Relaxed structures: HfSnS2Te2

In HfSnS2Te2, every Sn atom was replaced by Zr, Nb or W. Each began in the structure of HfSnS2Te2, and the atoms and the lattice relaxed within its symmetry.

HfSnS2Te2 (P3m1), relaxed in r2SCAN+rVV10 (our DFT code):
{"group": "P3m1", "cell": {"a": 3.835, "c": 12.929}, "sites": [["Hf", "1c", "2/3", "1/3", 0.1114], ["S", "1a", 0, 0, 0.0132], ["S", "1a", 0, 0, 0.5023], ["Sn", "1b", "1/3", "2/3", 0.6125], ["Te", "1b", "1/3", "2/3", 0.2553], ["Te", "1c", "2/3", "1/3", 0.7553]]}

HfSnS2Te2 (P3m1), relaxed in LDA (GPAW):
{"group": "P3m1", "cell": {"a": 3.745, "c": 12.554}, "sites": [["Hf", "1c", "2/3", "1/3", 0.1126], ["S", "1a", 0, 0, 0.011], ["S", "1a", 0, 0, 0.4947], ["Sn", "1b", "1/3", "2/3", 0.609], ["Te", "1b", "1/3", "2/3", 0.2618], ["Te", "1c", "2/3", "1/3", 0.7609]]}

HfSnS2Te2 (P3m1), relaxed in optPBE-vdW (VASP):
{"group": "P3m1", "cell": {"a": 3.87, "c": 13.281}, "sites": [["Hf", "1c", "2/3", "1/3", 0.1119], ["S", "1a", 0, 0, 0.0161], ["S", "1a", 0, 0, 0.5011], ["Sn", "1b", "1/3", "2/3", 0.6107], ["Te", "1b", "1/3", "2/3", 0.2539], ["Te", "1c", "2/3", "1/3", 0.7562]]}

HfSnS2Te2 (P3m1), relaxed in optB88-vdW (CP2K):
{"group": "P3m1", "cell": {"a": 3.879, "c": 13.014}, "sites": [["Hf", "1c", "2/3", "1/3", 0.1124], ["S", "1a", 0, 0, 0.0158], ["S", "1a", 0, 0, 0.4965], ["Sn", "1b", "1/3", "2/3", 0.6094], ["Te", "1b", "1/3", "2/3", 0.2564], ["Te", "1c", "2/3", "1/3", 0.7595]]}

HfZrS2Te2 (P3m1), relaxed in r2SCAN+rVV10 (our DFT code):
{"group": "P3m1", "cell": {"a": 3.819, "c": 12.909}, "sites": [["Hf", "1c", "2/3", "1/3", 0.1101], ["S", "1a", 0, 0, 0.0113], ["S", "1a", 0, 0, 0.5088], ["Te", "1b", "1/3", "2/3", 0.2545], ["Te", "1c", "2/3", "1/3", 0.7564], ["Zr", "1b", "1/3", "2/3", 0.609]]}

HfZrS2Te2 (P3m1), relaxed in rVV10 (our DFT code):
{"group": "P3m1", "cell": {"a": 3.848, "c": 12.87}, "sites": [["Hf", "1c", "2/3", "1/3", 0.1094], ["S", "1a", 0, 0, 0.0093], ["S", "1a", 0, 0, 0.5066], ["Te", "1b", "1/3", "2/3", 0.2577], ["Te", "1c", "2/3", "1/3", 0.759], ["Zr", "1b", "1/3", "2/3", 0.608]]}

HfZrS2Te2 (P3m1), relaxed in LDA (GPAW):
{"group": "P3m1", "cell": {"a": 3.703, "c": 12.621}, "sites": [["Hf", "1c", "2/3", "1/3", 0.1098], ["S", "1a", 0, 0, 0.007], ["S", "1a", 0, 0, 0.504], ["Te", "1b", "1/3", "2/3", 0.2598], ["Te", "1c", "2/3", "1/3", 0.761], ["Zr", "1b", "1/3", "2/3", 0.6084]]}

HfZrS2Te2 (P3m1), relaxed in optPBE-vdW (VASP):
{"group": "P3m1", "cell": {"a": 3.836, "c": 13.235}, "sites": [["Hf", "1c", "2/3", "1/3", 0.11], ["S", "1a", 0, 0, 0.0127], ["S", "1a", 0, 0, 0.5099], ["Te", "1b", "1/3", "2/3", 0.2535], ["Te", "1c", "2/3", "1/3", 0.7551], ["Zr", "1b", "1/3", "2/3", 0.6087]]}

HfZrS2Te2 (P3m1), relaxed in optB88-vdW (CP2K):
{"group": "P3m1", "cell": {"a": 3.834, "c": 12.956}, "sites": [["Hf", "1c", "2/3", "1/3", 0.1101], ["S", "1a", 0, 0, 0.0114], ["S", "1a", 0, 0, 0.5072], ["Te", "1b", "1/3", "2/3", 0.2559], ["Te", "1c", "2/3", "1/3", 0.7575], ["Zr", "1b", "1/3", "2/3", 0.608]]}

HfNbS2Te2 (P3m1), relaxed in r2SCAN+rVV10 (our DFT code):
{"group": "P3m1", "cell": {"a": 3.653, "c": 13.062}, "sites": [["Hf", "1c", "2/3", "1/3", 0.1131], ["Nb", "1b", "1/3", "2/3", 0.6087], ["S", "1a", 0, 0, 0.0084], ["S", "1a", 0, 0, 0.5055], ["Te", "1b", "1/3", "2/3", 0.2615], ["Te", "1c", "2/3", "1/3", 0.7528]]}

HfNbS2Te2 (P3m1), relaxed in rVV10 (our DFT code):
{"group": "P3m1", "cell": {"a": 3.687, "c": 13.064}, "sites": [["Hf", "1c", "2/3", "1/3", 0.1118], ["Nb", "1b", "1/3", "2/3", 0.6086], ["S", "1a", 0, 0, 0.0058], ["S", "1a", 0, 0, 0.5043], ["Te", "1b", "1/3", "2/3", 0.2638], ["Te", "1c", "2/3", "1/3", 0.7558]]}

HfNbS2Te2 (P3m1), relaxed in LDA (GPAW):
{"group": "P3m1", "cell": {"a": 3.544, "c": 12.747}, "sites": [["Hf", "1c", "2/3", "1/3", 0.113], ["Nb", "1b", "1/3", "2/3", 0.6082], ["S", "1a", 0, 0, 0.0032], ["S", "1a", 0, 0, 0.5013], ["Te", "1b", "1/3", "2/3", 0.2675], ["Te", "1c", "2/3", "1/3", 0.7569]]}

HfNbS2Te2 (P3m1), relaxed in optPBE-vdW (VASP):
{"group": "P3m1", "cell": {"a": 3.674, "c": 13.354}, "sites": [["Hf", "1c", "2/3", "1/3", 0.1128], ["Nb", "1b", "1/3", "2/3", 0.6086], ["S", "1a", 0, 0, 0.0093], ["S", "1a", 0, 0, 0.5068], ["Te", "1b", "1/3", "2/3", 0.2607], ["Te", "1c", "2/3", "1/3", 0.7518]]}

HfWS2Te2 (P3m1), unstable to distortion according to a learned potential, relaxed in r2SCAN+rVV10 (our DFT code):
{"group": "P3m1", "cell": {"a": 3.582, "c": 13.036}, "sites": [["Hf", "1c", "2/3", "1/3", 0.113], ["S", "1a", 0, 0, 0.0049], ["S", "1a", 0, 0, 0.5097], ["Te", "1b", "1/3", "2/3", 0.2643], ["Te", "1c", "2/3", "1/3", 0.7498], ["W", "1b", "1/3", "2/3", 0.6082]]}

HfWS2Te2 (P3m1), unstable to distortion according to a learned potential, relaxed in rVV10 (our DFT code):
{"group": "P3m1", "cell": {"a": 3.631, "c": 13.025}, "sites": [["Hf", "1c", "2/3", "1/3", 0.1118], ["S", "1a", 0, 0, 0.0028], ["S", "1a", 0, 0, 0.5085], ["Te", "1b", "1/3", "2/3", 0.2657], ["Te", "1c", "2/3", "1/3", 0.753], ["W", "1b", "1/3", "2/3", 0.6082]]}

HfWS2Te2 (P3m1), unstable to distortion according to a learned potential, relaxed in LDA (GPAW):
{"group": "P3m1", "cell": {"a": 3.473, "c": 12.739}, "sites": [["Hf", "1c", "2/3", "1/3", 0.1127], ["S", "1a", 0, 0, 0.5044], ["S", "1a", 0, 0, 0.9995], ["Te", "1b", "1/3", "2/3", 0.2699], ["Te", "1c", "2/3", "1/3", 0.7552], ["W", "1b", "1/3", "2/3", 0.6083]]}

HfWS2Te2 (P3m1), unstable to distortion according to a learned potential, relaxed in optPBE-vdW (VASP):
{"group": "P3m1", "cell": {"a": 3.62, "c": 13.315}, "sites": [["Hf", "1c", "2/3", "1/3", 0.1126], ["S", "1a", 0, 0, 0.0063], ["S", "1a", 0, 0, 0.5111], ["Te", "1b", "1/3", "2/3", 0.2624], ["Te", "1c", "2/3", "1/3", 0.7492], ["W", "1b", "1/3", "2/3", 0.6084]]}
